Relaxed structures: K2PtCl6

In K2PtCl6, every K atom was replaced by Na, Rb or Cs. Each began in the structure of K2PtCl6, and the atoms and the lattice relaxed within its symmetry.

Rb2PtCl6 (Fm-3m), held on the lattice of K2PtCl6, relaxed in PBEsol (VASP):
{"group": "Fm-3m", "cell": {"a": 9.712}, "sites": [["Cl", "24e", 0, 0, 0.2385], ["Pt", "4a", 0, 0, 0], ["Rb", "8c", 0.25, 0.25, 0.25]]}
